Relaxed structures: In6As5Sb

One point defect at a time was put into In6As5Sb: In vacancy (site 1 of 6); Sb-on-In antisite (site 6 of 6); Li interstitial. The perfect cell has 36 atoms. Its lattice was held, and the atoms relaxed.

A neutral In vacancy (site 1 of 6) in In6As5Sb (P3m1), 36-atom cell, spin-polarized, relaxed in PBEsol (VASP):
{"group": "P31m", "cell": {"a": 7.526, "c": 21.478}, "sites": [["As", "1a", 0, 0, 0.2697], ["As", "1a", 0, 0, 0.619], ["As", "1a", 0, 0, 0.9666], ["As", "2b", "1/3", "2/3", 0.2898], ["As", "2b", "1/3", "2/3", 0.6153], ["As", "2b", "1/3", "2/3", 0.9718], ["As", "3c", 0, 0.6707, 0.4504], ["As", "3c", 0, 0.7013, 0.1374], ["In", "1a", 0, 0, 0.4944], ["In", "1a", 0, 0, 0.8445], ["In", "2b", "1/3", "2/3", 0.1654], ["In", "2b", "1/3", "2/3", 0.4895], ["In", "2b", "1/3", "2/3", 0.8494], ["In", "3c", 0, 0.664, 0.6575], ["In", "3c", 0, 0.6717, 0.0147], ["In", "3c", 0, 0.6808, 0.3246], ["Sb", "3c", 0, 0.6628, 0.7912]]}

A neutral Sb-on-In antisite (site 6 of 6) in In6As5Sb (P3m1), 36-atom cell, spin-polarized, relaxed in PBEsol (VASP):
{"group": "P31m", "cell": {"a": 7.526, "c": 21.478}, "sites": [["As", "1a", 0, 0, 0.1277], ["As", "1a", 0, 0, 0.4559], ["As", "2b", "1/3", "2/3", 0.1294], ["As", "2b", "1/3", "2/3", 0.4534], ["As", "3c", 0, 0.3323, 0.2917], ["As", "3c", 0, 0.3348, 0.9664], ["As", "3c", 0, 0.3484, 0.6159], ["In", "1a", 0, 0, 0.0046], ["In", "1a", 0, 0, 0.3325], ["In", "2b", "1/3", "2/3", 0.0066], ["In", "2b", "1/3", "2/3", 0.3303], ["In", "2b", "1/3", "2/3", 0.6606], ["In", "3c", 0, 0.332, 0.1685], ["In", "3c", 0, 0.336, 0.4926], ["In", "3c", 0, 0.3361, 0.8442], ["Sb", "1a", 0, 0, 0.6567], ["Sb", "1a", 0, 0, 0.7945], ["Sb", "2b", "1/3", "2/3", 0.7912]]}

A neutral Li interstitial in In6As5Sb (P3m1), 36-atom cell, relaxed in PBEsol (VASP):
{"group": "P31m", "cell": {"a": 7.526, "c": 21.478}, "sites": [["As", "3c", 0, 0.3334, 0.4522], ["As", "3c", 0, 0.3337, 0.1269], ["As", "3c", 0, 0.6666, 0.2898], ["As", "3c", 0, 0.6668, 0.6154], ["As", "3c", 0, 0.6697, 0.9618], ["In", "3c", 0, 0.3332, 0.3285], ["In", "3c", 0, 0.3333, 0.6527], ["In", "3c", 0, 0.3361, 0.0046], ["In", "3c", 0, 0.6483, 0.838], ["In", "3c", 0, 0.6667, 0.491], ["In", "3c", 0, 0.6671, 0.1668], ["Li", "1a", 0, 0, 0.9025], ["Sb", "3c", 0, 0.3191, 0.7858]]}
